Relaxed structures: In3Al3As2Sb4

One point defect at a time was put into In3Al3As2Sb4: Al vacancy (site 2 of 3); Al-on-In antisite (site 1 of 3); As-on-Sb antisite (site 2 of 4). The perfect cell has 48 atoms. Its lattice was held, and the atoms relaxed.

In3Al3As2Sb4 (P3m1), relaxed in PBEsol (VASP):
{"group": "P3m1", "cell": {"a": 4.389, "c": 21.416}, "sites": [["Al", "1a", 0, 0, 0.998], ["Al", "1c", "2/3", "1/3", 0.3241], ["Al", "1c", "2/3", "1/3", 0.8323], ["As", "1c", "2/3", "1/3", 0.2095], ["As", "1c", "2/3", "1/3", 0.7175], ["In", "1a", 0, 0, 0.4958], ["In", "1b", "1/3", "2/3", 0.1704], ["In", "1b", "1/3", "2/3", 0.6788], ["Sb", "1a", 0, 0, 0.3648], ["Sb", "1a", 0, 0, 0.8731], ["Sb", "1b", "1/3", "2/3", 0.0385], ["Sb", "1b", "1/3", "2/3", 0.5472]]}

A neutral Al vacancy (site 2 of 3) in In3Al3As2Sb4 (P3m1), 48-atom cell, spin-polarized, relaxed in r2SCAN (VASP):
{"group": "P3m1", "cell": {"a": 8.801, "c": 21.483}, "sites": [["Al", "1a", 0, 0, 0.3232], ["Al", "1c", "2/3", "1/3", 0.9961], ["Al", "3d", 0.1665, 0.333, 0.9949], ["Al", "3d", 0.5001, 0.0002, 0.8299], ["Al", "3d", 0.5006, 0.0012, 0.3239], ["As", "1a", 0, 0, 0.209], ["As", "1a", 0, 0, 0.7381], ["As", "3d", 0.5002, 0.0005, 0.2097], ["As", "3d", 0.5013, 0.0027, 0.7161], ["In", "1b", "1/3", "2/3", 0.1692], ["In", "1b", "1/3", "2/3", 0.6806], ["In", "1c", "2/3", "1/3", 0.4988], ["In", "3d", 0.1662, 0.3325, 0.4955], ["In", "3d", 0.3159, 0.158, 0.6831], ["In", "3d", 0.3337, 0.1668, 0.169], ["Sb", "1b", "1/3", "2/3", 0.0371], ["Sb", "1b", "1/3", "2/3", 0.5476], ["Sb", "1c", "2/3", "1/3", 0.3664], ["Sb", "1c", "2/3", "1/3", 0.8715], ["Sb", "3d", 0.1659, 0.3318, 0.8706], ["Sb", "3d", 0.1666, 0.3332, 0.3641], ["Sb", "3d", 0.3305, 0.1652, 0.5497], ["Sb", "3d", 0.3331, 0.1666, 0.0368]]}

A neutral Al vacancy (site 2 of 3) in In3Al3As2Sb4 (P3m1), 48-atom cell, spin-polarized, relaxed in PBEsol (VASP):
{"group": "P3m1", "cell": {"a": 8.778, "c": 21.416}, "sites": [["Al", "1a", 0, 0, 0.3234], ["Al", "1c", "2/3", "1/3", 0.9953], ["Al", "3d", 0.0044, 0.5022, 0.832], ["Al", "3d", 0.1648, 0.3295, 0.9921], ["Al", "3d", 0.5006, 0.0012, 0.3237], ["As", "1a", 0, 0, 0.2084], ["As", "1a", 0, 0, 0.7459], ["As", "3d", 0.0007, 0.5004, 0.2086], ["As", "3d", 0.5011, 0.0022, 0.7173], ["In", "1b", "1/3", "2/3", 0.1659], ["In", "1b", "1/3", "2/3", 0.6812], ["In", "1c", "2/3", "1/3", 0.5005], ["In", "3d", 0.166, 0.332, 0.496], ["In", "3d", 0.3148, 0.1574, 0.6857], ["In", "3d", 0.3337, 0.1668, 0.1685], ["Sb", "1b", "1/3", "2/3", 0.0326], ["Sb", "1b", "1/3", "2/3", 0.5481], ["Sb", "1c", "2/3", "1/3", 0.3673], ["Sb", "1c", "2/3", "1/3", 0.8706], ["Sb", "3d", 0.1553, 0.3107, 0.8667], ["Sb", "3d", 0.1666, 0.3332, 0.3645], ["Sb", "3d", 0.3292, 0.1646, 0.5516], ["Sb", "3d", 0.3328, 0.1664, 0.0362]]}

A neutral Al-on-In antisite (site 1 of 3) in In3Al3As2Sb4 (P3m1), 48-atom cell, relaxed in r2SCAN (VASP):
{"group": "P3m1", "cell": {"a": 8.801, "c": 21.483}, "sites": [["Al", "1a", 0, 0, 0.6797], ["Al", "1b", "1/3", "2/3", 0.9956], ["Al", "1c", "2/3", "1/3", 0.3262], ["Al", "1c", "2/3", "1/3", 0.8321], ["Al", "3d", 0.1653, 0.3307, 0.8303], ["Al", "3d", 0.1664, 0.3328, 0.3246], ["Al", "3d", 0.3333, 0.1667, 0.9975], ["As", "1c", "2/3", "1/3", 0.2112], ["As", "1c", "2/3", "1/3", 0.7179], ["As", "3d", 0.1595, 0.319, 0.7156], ["As", "3d", 0.1665, 0.3331, 0.2103], ["In", "1a", 0, 0, 0.1702], ["In", "1b", "1/3", "2/3", 0.496], ["In", "3d", 0.3286, 0.1643, 0.4981], ["In", "3d", 0.5, 0.0001, 0.1703], ["In", "3d", 0.5, 0.0001, 0.678], ["Sb", "1a", 0, 0, 0.0381], ["Sb", "1a", 0, 0, 0.5542], ["Sb", "1b", "1/3", "2/3", 0.3646], ["Sb", "1b", "1/3", "2/3", 0.8699], ["Sb", "3d", 0.0002, 0.5001, 0.5466], ["Sb", "3d", 0.0007, 0.5004, 0.0378], ["Sb", "3d", 0.3319, 0.166, 0.3662], ["Sb", "3d", 0.3331, 0.1666, 0.8728]]}

A neutral Al-on-In antisite (site 1 of 3) in In3Al3As2Sb4 (P3m1), 48-atom cell, relaxed in PBEsol (VASP):
{"group": "P3m1", "cell": {"a": 8.778, "c": 21.416}, "sites": [["Al", "1a", 0, 0, 0.6802], ["Al", "1b", "1/3", "2/3", 0.9957], ["Al", "1c", "2/3", "1/3", 0.3258], ["Al", "1c", "2/3", "1/3", 0.8322], ["Al", "3d", 0.1654, 0.3307, 0.8303], ["Al", "3d", 0.1665, 0.333, 0.3245], ["Al", "3d", 0.3333, 0.1667, 0.9977], ["As", "1c", "2/3", "1/3", 0.2106], ["As", "1c", "2/3", "1/3", 0.7175], ["As", "3d", 0.1599, 0.3198, 0.7151], ["As", "3d", 0.1666, 0.3332, 0.2098], ["In", "1a", 0, 0, 0.1703], ["In", "1b", "1/3", "2/3", 0.4959], ["In", "3d", 0.0001, 0.5001, 0.6787], ["In", "3d", 0.3288, 0.1644, 0.4976], ["In", "3d", 0.5, 0, 0.1703], ["Sb", "1a", 0, 0, 0.0384], ["Sb", "1a", 0, 0, 0.5541], ["Sb", "1b", "1/3", "2/3", 0.3648], ["Sb", "1b", "1/3", "2/3", 0.8699], ["Sb", "3d", 0.0008, 0.5004, 0.0381], ["Sb", "3d", 0.3321, 0.166, 0.3661], ["Sb", "3d", 0.3331, 0.1665, 0.8729], ["Sb", "3d", 0.5001, 0.0001, 0.5471]]}

A neutral As-on-Sb antisite (site 2 of 4) in In3Al3As2Sb4 (P3m1), 48-atom cell, relaxed in r2SCAN (VASP):
{"group": "P3m1", "cell": {"a": 8.801, "c": 21.483}, "sites": [["Al", "1b", "1/3", "2/3", 0.9967], ["Al", "1c", "2/3", "1/3", 0.3276], ["Al", "1c", "2/3", "1/3", 0.8315], ["Al", "3d", 0.1658, 0.3316, 0.8306], ["Al", "3d", 0.1664, 0.3327, 0.3248], ["Al", "3d", 0.3334, 0.1667, 0.9974], ["As", "1a", 0, 0, 0.5463], ["As", "1c", "2/3", "1/3", 0.2125], ["As", "1c", "2/3", "1/3", 0.7174], ["As", "3d", 0.1652, 0.3304, 0.7161], ["As", "3d", 0.1665, 0.333, 0.2105], ["In", "1a", 0, 0, 0.1703], ["In", "1a", 0, 0, 0.6716], ["In", "1b", "1/3", "2/3", 0.4964], ["In", "3d", 0.0008, 0.5004, 0.6778], ["In", "3d", 0.3203, 0.1601, 0.4992], ["In", "3d", 0.5003, 0.0007, 0.1708], ["Sb", "1a", 0, 0, 0.0381], ["Sb", "1b", "1/3", "2/3", 0.3649], ["Sb", "1b", "1/3", "2/3", 0.8712], ["Sb", "3d", 0.0001, 0.5001, 0.0383], ["Sb", "3d", 0.331, 0.1655, 0.367], ["Sb", "3d", 0.3333, 0.1667, 0.8726], ["Sb", "3d", 0.5002, 0.0005, 0.5466]]}

A neutral As-on-Sb antisite (site 2 of 4) in In3Al3As2Sb4 (P3m1), 48-atom cell, relaxed in PBEsol (VASP):
{"group": "P3m1", "cell": {"a": 8.778, "c": 21.416}, "sites": [["Al", "1b", "1/3", "2/3", 0.9968], ["Al", "1c", "2/3", "1/3", 0.3274], ["Al", "1c", "2/3", "1/3", 0.8316], ["Al", "3d", 0.1658, 0.3315, 0.8307], ["Al", "3d", 0.1664, 0.3327, 0.3247], ["Al", "3d", 0.3334, 0.1667, 0.9977], ["As", "1a", 0, 0, 0.5464], ["As", "1c", "2/3", "1/3", 0.2119], ["As", "1c", "2/3", "1/3", 0.7169], ["As", "3d", 0.1651, 0.3303, 0.7155], ["As", "3d", 0.1666, 0.3332, 0.21], ["In", "1a", 0, 0, 0.1705], ["In", "1a", 0, 0, 0.6718], ["In", "1b", "1/3", "2/3", 0.4963], ["In", "3d", 0.0008, 0.5004, 0.6784], ["In", "3d", 0.3199, 0.16, 0.4988], ["In", "3d", 0.5004, 0.0008, 0.1709], ["Sb", "1a", 0, 0, 0.0384], ["Sb", "1b", "1/3", "2/3", 0.3651], ["Sb", "1b", "1/3", "2/3", 0.8711], ["Sb", "3d", 0.0002, 0.5001, 0.0385], ["Sb", "3d", 0.3311, 0.1655, 0.367], ["Sb", "3d", 0.3333, 0.1667, 0.8727], ["Sb", "3d", 0.5005, 0.001, 0.547]]}
